Relaxed structures: Mo2C

In Mo2C, a fraction x of the Mo atoms was replaced by Nb. Every composition used one cell of 12 atoms with 8 of these sites, and the atoms and the lattice relaxed.

Mo2C (P-3m1), relaxed in r2SCAN+D3(BJ)-ATM (our DFT code):
{"group": "P-3m1", "cell": {"a": 3.046, "c": 4.634}, "sites": [["C", "1a", 0, 0, 0], ["Mo", "2d", "1/3", "2/3", 0.7493]]}

Mo2C (P-3m1), relaxed in HSE03 (our DFT code):
{"group": "P-3m1", "cell": {"a": 3.037, "c": 4.611}, "sites": [["C", "1a", 0, 0, 0], ["Mo", "2d", "1/3", "2/3", 0.249]]}

NbMo7C4 (P3m1), relaxed in PBEsol (our DFT code):
{"group": "P3m1", "cell": {"a": 6.09, "c": 4.644}, "sites": [["C", "1c", "2/3", "1/3", 0.0047], ["C", "3d", 0.1665, 0.333, 0.9955], ["Mo", "1b", "1/3", "2/3", 0.7494], ["Mo", "3d", 0.0024, 0.5012, 0.2485], ["Mo", "3d", 0.3372, 0.1686, 0.7511], ["Nb", "1a", 0, 0, 0.2605]]}

NbMo7C4 (P3m1), relaxed in SG4 (VASP):
{"group": "P3m1", "cell": {"a": 6.085, "c": 4.647}, "sites": [["C", "1b", "1/3", "2/3", 0.0045], ["C", "3d", 0.3338, 0.1669, 0.9957], ["Mo", "1a", 0, 0, 0.7497], ["Mo", "3d", 0.0038, 0.5019, 0.7512], ["Mo", "3d", 0.1655, 0.331, 0.2484], ["Nb", "1c", "2/3", "1/3", 0.26]]}

NbMo7C4 (P3m1), relaxed in r2SCAN+D3(BJ)-ATM (our DFT code):
{"group": "P3m1", "cell": {"a": 6.115, "c": 4.66}, "sites": [["C", "1b", "1/3", "2/3", 0.0048], ["C", "3d", 0.3339, 0.167, 0.9955], ["Mo", "1a", 0, 0, 0.7494], ["Mo", "3d", 0.0037, 0.5018, 0.7505], ["Mo", "3d", 0.1655, 0.3309, 0.2488], ["Nb", "1c", "2/3", "1/3", 0.2615]]}

NbMo7C4 (P3m1), relaxed in HSE06 (our DFT code):
{"group": "P3m1", "cell": {"a": 6.097, "c": 4.631}, "sites": [["C", "1c", "2/3", "1/3", 0.0052], ["C", "3d", 0.1662, 0.3323, 0.9952], ["Mo", "1b", "1/3", "2/3", 0.7516], ["Mo", "3d", 0.0028, 0.5014, 0.2467], ["Mo", "3d", 0.3369, 0.1684, 0.752], ["Nb", "1a", 0, 0, 0.2611]]}

Nb5Mo3C4 (Cm), relaxed in SG4 (VASP):
{"group": "Cm", "cell": {"a": 10.679, "b": 6.173, "c": 4.798, "beta": 90.35}, "sites": [["C", "2a", 0.4995, 0.5, 0.0025], ["C", "2a", 0.5, 0, 0.999], ["C", "4b", 0.2504, 0.2507, 0.0027], ["Mo", "2a", 0.1659, 0.5, 0.7628], ["Mo", "2a", 0.3342, 0.5, 0.2413], ["Mo", "2a", 0.3345, 0, 0.2375], ["Nb", "2a", 0.1661, 0, 0.7513], ["Nb", "4b", 0.0846, 0.2519, 0.2554], ["Nb", "4b", 0.4149, 0.2507, 0.7447]]}

Nb5Mo3C4 (Cm), relaxed in r2SCAN+D3(BJ)-ATM (our DFT code):
{"group": "Cm", "cell": {"a": 10.727, "b": 6.207, "c": 4.815, "beta": 90.44}, "sites": [["C", "2a", 0.4994, 0.5, 0.0025], ["C", "2a", 0.4999, 0, 0.999], ["C", "4b", 0.2505, 0.2508, 0.0027], ["Mo", "2a", 0.1654, 0.5, 0.7614], ["Mo", "2a", 0.3346, 0.5, 0.2427], ["Mo", "2a", 0.3348, 0, 0.239], ["Nb", "2a", 0.1658, 0, 0.7501], ["Nb", "4b", 0.085, 0.252, 0.2574], ["Nb", "4b", 0.4145, 0.2507, 0.7426]]}

Nb5Mo3C4 (Cm), relaxed in HSE03 (our DFT code):
{"group": "Cm", "cell": {"a": 10.705, "b": 6.191, "c": 4.805, "beta": 90.48}, "sites": [["C", "2a", 0.4997, 0.5, 0.0026], ["C", "2a", 0.5, 0, 0.9989], ["C", "4b", 0.2504, 0.2506, 0.0029], ["Mo", "2a", 0.1653, 0.5, 0.7649], ["Mo", "2a", 0.3348, 0.5, 0.2391], ["Mo", "2a", 0.3349, 0, 0.2358], ["Nb", "2a", 0.1656, 0, 0.7522], ["Nb", "4b", 0.085, 0.252, 0.2553], ["Nb", "4b", 0.4144, 0.2509, 0.7451]]}

Nb7MoC4 (P3m1), relaxed in SG4 (VASP):
{"group": "P3m1", "cell": {"a": 6.196, "c": 4.901}, "sites": [["C", "1c", "2/3", "1/3", 0.0007], ["C", "3d", 0.1678, 0.3356, 0.9979], ["Mo", "1b", "1/3", "2/3", 0.7604], ["Nb", "1a", 0, 0, 0.2443], ["Nb", "3d", 0.0013, 0.5007, 0.2515], ["Nb", "3d", 0.3334, 0.1667, 0.7488]]}

Nb7MoC4 (P3m1), relaxed in r2SCAN+D3(BJ)-ATM (our DFT code):
{"group": "P3m1", "cell": {"a": 6.23, "c": 4.924}, "sites": [["C", "1c", "2/3", "1/3", 0.0006], ["C", "3d", 0.1678, 0.3356, 0.998], ["Mo", "1b", "1/3", "2/3", 0.7593], ["Nb", "1a", 0, 0, 0.2452], ["Nb", "3d", 0.0014, 0.5007, 0.2528], ["Nb", "3d", 0.3333, 0.1667, 0.7475]]}

Nb2C (P-3m1), relaxed in SG4 (VASP):
{"group": "P-3m1", "cell": {"a": 3.106, "c": 4.949}, "sites": [["C", "1a", 0, 0, 0], ["Nb", "2d", "1/3", "2/3", 0.2496]]}
